Relaxed structures: YAg4In

One point defect at a time was put into YAg4In: In-on-Ag antisite; Ag-on-Y antisite; In vacancy. The perfect cell has 24 atoms. Its lattice was held, and the atoms relaxed.

A neutral In-on-Ag antisite in YAg4In (F-43m), 24-atom cell, relaxed in LDA (VASP):
{"group": "R3m", "cell": {"a": 10.835, "c": 13.271}, "sites": [["Ag", "9b", 0.0035, 0.5018, 0.3754], ["Ag", "9b", 0.0839, 0.1677, 0.5397], ["Ag", "9b", 0.1671, 0.0836, 0.2061], ["Ag", "18c", 0.0004, 0.2506, 0.8768], ["In", "3a", 0, 0, 0.3727], ["In", "3a", 0, 0, 0.7507], ["In", "9b", 0.0066, 0.5033, 0.7513], ["Y", "3a", 0, 0, 0.9972], ["Y", "9b", 0.1712, 0.3424, 0.3338]]}

A neutral Ag-on-Y antisite in YAg4In (F-43m), 24-atom cell, relaxed in LDA (VASP):
24
Lattice="0 0 7.6619 -5.4177 -5.4177 0 5.4177 -5.4177 0" pbc="T T T"
Y -0.014 -5.424 0.018
Ag 2.674 -6.688 0.868
Ag -2.946 -6.635 0.908
Ag 2.634 -3.964 1
Ag -2.564 -3.969 1.133
In 0.016 -8.278 1.84
In -0.011 -2.559 1.832
Ag 4.213 -5.39 2.68
Ag -1.24 -5.634 2.821
Ag 1.47 -5.431 2.961
Ag -3.929 -5.335 3.066
Y 2.704 -2.707 3.838
Y 2.711 -8.093 3.878
Ag -0.068 -4.089 4.744
Ag -0.067 -1.365 4.75
Ag -0.138 -9.5 4.845
Ag 0.111 -6.79 4.882
In -2.862 -5.411 5.866
In 2.805 -5.382 5.86
Ag -1.428 -8.024 6.742
Ag -1.426 -2.724 6.67
Ag 1.282 -2.722 6.667
Ag 1.263 -8.34 6.852
Ag 5.304 -5.456 7.577

A neutral In vacancy in YAg4In (F-43m), 24-atom cell, relaxed in LDA (VASP):
{"group": "P-43m", "cell": {"a": 7.662}, "sites": [["Ag", "4e", 0.3752, 0.3752, 0.3752], ["Ag", "12i", 0.1261, 0.1261, 0.3759], ["In", "3c", 0, 0.5, 0.5], ["Y", "4e", 0.2379, 0.2379, 0.7621]]}
